Relaxed structures: Ba3HfTiMnO9

In Ba3HfTiMnO9, every Ba atom was replaced by Ca, Sr or Pb. Each began in the structure of Ba3HfTiMnO9, and the atoms and the lattice relaxed within its symmetry.

Ba3HfTiMnO9 (P3m1), spin-polarized, relaxed in r2SCAN (VASP):
{"group": "P3m1", "cell": {"a": 5.676, "c": 6.961}, "sites": [["Ba", "1a", 0, 0, 0.9934], ["Ba", "1b", "1/3", "2/3", 0.3406], ["Ba", "1c", "2/3", "1/3", 0.6657], ["Hf", "1c", "2/3", "1/3", 0.1704], ["Mn", "1a", 0, 0, 0.5026], ["O", "3d", 0.0079, 0.504, 0.9944], ["O", "3d", 0.164, 0.3281, 0.6636], ["O", "3d", 0.32, 0.16, 0.3416], ["Ti", "1b", "1/3", "2/3", 0.8284]]}

Ca3HfTiMnO9 (P3m1), spin-polarized, unstable to distortion according to a learned potential, relaxed in PBEsol (VASP):
{"group": "P3m1", "cell": {"a": 5.446, "c": 6.794}, "sites": [["Ca", "1a", 0, 0, 0.9588], ["Ca", "1b", "1/3", "2/3", 0.3736], ["Ca", "1c", "2/3", "1/3", 0.6682], ["Hf", "1c", "2/3", "1/3", 0.1734], ["Mn", "1a", 0, 0, 0.5016], ["O", "3d", 0.0029, 0.5014, 0.9875], ["O", "3d", 0.1637, 0.3274, 0.6624], ["O", "3d", 0.3217, 0.1608, 0.3477], ["Ti", "1b", "1/3", "2/3", 0.8317]]}

Sr3HfTiMnO9 (P3m1), spin-polarized, relaxed in PBEsol (VASP):
{"group": "P3m1", "cell": {"a": 5.534, "c": 6.798}, "sites": [["Hf", "1c", "2/3", "1/3", 0.1713], ["Mn", "1a", 0, 0, 0.5038], ["O", "3d", 0.0079, 0.504, 0.9933], ["O", "3d", 0.1637, 0.3274, 0.6634], ["O", "3d", 0.3191, 0.1596, 0.3441], ["Sr", "1a", 0, 0, 0.9892], ["Sr", "1b", "1/3", "2/3", 0.342], ["Sr", "1c", "2/3", "1/3", 0.6666], ["Ti", "1b", "1/3", "2/3", 0.8248]]}

Pb3HfTiMnO9 (P3m1), spin-polarized, relaxed in PBEsol (VASP):
{"group": "P3m1", "cell": {"a": 5.564, "c": 6.866}, "sites": [["Hf", "1c", "2/3", "1/3", 0.1747], ["Mn", "1a", 0, 0, 0.5003], ["O", "3d", 0.0046, 0.5023, 0.9883], ["O", "3d", 0.1636, 0.3272, 0.6597], ["O", "3d", 0.3178, 0.1589, 0.3421], ["Pb", "1a", 0, 0, 0.9826], ["Pb", "1b", "1/3", "2/3", 0.3668], ["Pb", "1c", "2/3", "1/3", 0.67], ["Ti", "1b", "1/3", "2/3", 0.8353]]}

Sr3HfTiMnO9 (P3m1), held on the lattice of Ba3HfTiMnO9, spin-polarized, relaxed in r2SCAN (VASP):
{"group": "P3m1", "cell": {"a": 5.675, "c": 6.96}, "sites": [["Hf", "1c", "2/3", "1/3", 0.1709], ["Mn", "1a", 0, 0, 0.5023], ["O", "3d", 0.0068, 0.5034, 0.993], ["O", "3d", 0.1639, 0.3279, 0.6632], ["O", "3d", 0.3212, 0.1606, 0.3426], ["Sr", "1a", 0, 0, 0.9858], ["Sr", "1b", "1/3", "2/3", 0.3494], ["Sr", "1c", "2/3", "1/3", 0.6651], ["Ti", "1b", "1/3", "2/3", 0.8301]]}

Sr3HfTiMnO9 (P3m1), held on the lattice of Ba3HfTiMnO9, spin-polarized, relaxed in PBEsol (VASP):
{"group": "P3m1", "cell": {"a": 5.64, "c": 6.916}, "sites": [["Hf", "1c", "2/3", "1/3", 0.1712], ["Mn", "1a", 0, 0, 0.5026], ["O", "3d", 0.007, 0.5035, 0.9928], ["O", "3d", 0.1638, 0.3277, 0.6632], ["O", "3d", 0.3204, 0.1602, 0.3435], ["Sr", "1a", 0, 0, 0.985], ["Sr", "1b", "1/3", "2/3", 0.3484], ["Sr", "1c", "2/3", "1/3", 0.6657], ["Ti", "1b", "1/3", "2/3", 0.8284]]}
